Relaxed structures: Cu2GeS3

In Cu2GeS3, a fraction x of the Ge atoms was replaced by Sn. Every composition used one cell of 12 atoms with 2 of these sites, and the atoms and the lattice relaxed.

Cu2GeS3 (started in Imm2), relaxed in optPBE-vdW (VASP):
{"group": "Cm", "cell": {"a": 6.579, "b": 11.279, "c": 3.835, "beta": 125.65}, "sites": [["Cu", "4b", 0.0017, 0.3325, 0.0018], ["Ge", "2a", 0.4708, 0.5, 0.9708], ["S", "2a", 0.241, 0, 0.7409], ["S", "4b", 0.2415, 0.332, 0.7415]]}

Cu2GeS3 (Imm2), relaxed in r2SCAN+D3(BJ)-ATM (our DFT code):
{"group": "Imm2", "cell": {"a": 3.731, "b": 11.062, "c": 5.256}, "sites": [["Cu", "4d", 0, 0.3335, 0.9998], ["Ge", "2a", 0, 0, 0.9697], ["S", "2b", 0, 0.5, 0.7413], ["S", "4d", 0, 0.168, 0.7438]]}

Cu2GeS3 (Imm2), relaxed in HSE12 (our DFT code):
{"group": "Imm2", "cell": {"a": 3.713, "b": 11.173, "c": 5.382}, "sites": [["Cu", "4d", 0, 0.3341, 0.9994], ["Ge", "2a", 0, 0, 0.9666], ["S", "2b", 0, 0.5, 0.7304], ["S", "4d", 0, 0.1652, 0.7512]]}

Cu4SnGeS6 (Cm), relaxed in optPBE-vdW (VASP):
{"group": "Cm", "cell": {"a": 6.652, "b": 11.489, "c": 6.653, "beta": 108.27}, "sites": [["Cu", "4b", 0.0008, 0.1723, 0.5009], ["Cu", "4b", 0.0012, 0.3329, 0.9964], ["Ge", "2a", 0.4859, 0, 0.5145], ["S", "2a", 0.3636, 0.5, 0.6081], ["S", "2a", 0.3915, 0, 0.138], ["S", "4b", 0.3642, 0.3211, 0.135], ["S", "4b", 0.3694, 0.1656, 0.6312], ["Sn", "2a", 0.486, 0.5, 0.0143]]}

Cu4SnGeS6 (Cm), relaxed in r2SCAN+D3(BJ)-ATM (our DFT code):
{"group": "Cm", "cell": {"a": 6.516, "b": 11.263, "c": 6.517, "beta": 108.6}, "sites": [["Cu", "4b", 0.0002, 0.1716, 0.5018], ["Cu", "4b", 0.0006, 0.3344, 0.9969], ["Ge", "2a", 0.4857, 0, 0.5146], ["S", "2a", 0.3636, 0.5, 0.608], ["S", "2a", 0.3912, 0, 0.1382], ["S", "4b", 0.3652, 0.3209, 0.1342], ["S", "4b", 0.3702, 0.1653, 0.6303], ["Sn", "2a", 0.4853, 0.5, 0.0146]]}

Cu4SnGeS6 (Cm), relaxed in HSE12 (our DFT code):
{"group": "Cm", "cell": {"a": 6.602, "b": 11.374, "c": 6.603, "beta": 109.6}, "sites": [["Cu", "4b", 0.0006, 0.3347, 0.997], ["Cu", "4b", 0.0012, 0.1719, 0.5008], ["Ge", "2a", 0.4851, 0, 0.5157], ["S", "2a", 0.3572, 0.5, 0.6147], ["S", "2a", 0.3843, 0, 0.1445], ["S", "4b", 0.3683, 0.3241, 0.1307], ["S", "4b", 0.3742, 0.1618, 0.6269], ["Sn", "2a", 0.4833, 0.5, 0.0162]]}

Cu4SnGeS6 (Cm), relaxed in HSE06 (our DFT code):
{"group": "Cm", "cell": {"a": 6.601, "b": 11.377, "c": 6.602, "beta": 109.37}, "sites": [["Cu", "4b", 0.0008, 0.3346, 0.9969], ["Cu", "4b", 0.0011, 0.1718, 0.5008], ["Ge", "2a", 0.4851, 0, 0.5157], ["S", "2a", 0.3584, 0.5, 0.6136], ["S", "2a", 0.3854, 0, 0.1433], ["S", "4b", 0.3677, 0.3235, 0.1313], ["S", "4b", 0.3734, 0.1625, 0.6276], ["Sn", "2a", 0.4835, 0.5, 0.0161]]}

Cu2SnS3 (Imm2), relaxed in r2SCAN+D3(BJ)-ATM (our DFT code):
{"group": "Imm2", "cell": {"a": 3.86, "b": 11.442, "c": 5.359}, "sites": [["Cu", "4d", 0, 0.3292, 0.0011], ["S", "2b", 0, 0.5, 0.7694], ["S", "4d", 0, 0.1764, 0.7274], ["Sn", "2a", 0, 0, 0.9716]]}

Cu2SnS3 (Imm2), relaxed in HSE12 (our DFT code):
{"group": "Imm2", "cell": {"a": 3.883, "b": 11.551, "c": 5.44}, "sites": [["Cu", "4d", 0, 0.1712, 0.0031], ["S", "2a", 0, 0, 0.7539], ["S", "4d", 0, 0.3275, 0.7342], ["Sn", "2b", 0, 0.5, 0.9696]]}
